Crystal record: LiLaP2O7 (I-4m2)

LiLaP2O7 was derived from LiLaNb2O7 (I-4m2) by replacing Nb by P.

Method
VASP relaxed the cell in LDA, with PBE PAW potentials (Li_sv, O, P, La), a 520 eV cutoff, Gaussian smearing of 0.1 eV. A copy was also relaxed with the machine-learned potential MACE-MPA-0.

Computing times, on virtual CPUs of a shared server
Method | k-points | One run
LDA (VASP) | 8×8×8 | 2.3 min on 1 CPU
LAK (VASP) | 8×8×8 | 5.3 min on 2 CPUs
MACE-MPA-0 | n/a | under 1 s on 1 CPU
One run is the wall time to compute the 11-atom cell from scratch, at fixed geometry with those k-points, plus any analysis of its bands, orbitals and charges, which differs between methods.

The cell's proportions changed by 22% as it relaxed. A machine-learned potential finds that this structure, once disturbed, distorts and gains at least 313 meV per atom. The formation energy's elemental references include orthorhombic P.

Structure
The crystal is tetragonal (I-4m2). Its primitive cell in JSON:
{"lattice_angstrom": [[0.0, -3.3296, 0.0], [-3.3296, 0.0, 0.0], [1.6648, -1.6648, -10.1349]], "species": ["Li", "O", "O", "O", "O", "O", "O", "O", "P", "P", "La"], "fractional": [[0.75, 0.75, 0.5], [0.8997, 0.6003, 0.2007], [0.5, 0.5, 0.0], [0.6003, 0.8997, 0.7993], [0.6986, 0.3014, 0.6028], [0.401, 0.099, 0.1981], [0.3014, 0.6986, 0.3972], [0.099, 0.401, 0.8019], [0.6249, 0.3751, 0.7503], [0.3751, 0.6249, 0.2497], [0.0, 0.0, 0.0]]}

Properties
Formation energy (eV/atom): LDA gives −2.572, MACE-MPA-0 gives −2.323
Volume per atom (Å³): LDA gives 10.21, MACE-MPA-0 gives 10.89
Bulk modulus (GPa): MACE-MPA-0 gives 129

It has no band gap in LDA, and the states at the Fermi level are mainly O p. LAK in the program VASP disagrees on the band gap, giving 0.28 eV.

Stability
At 0 K, MACE-MPA-0 finds it unstable, with imaginary vibration in a supercell of 44 atoms (down to 354i cm⁻¹).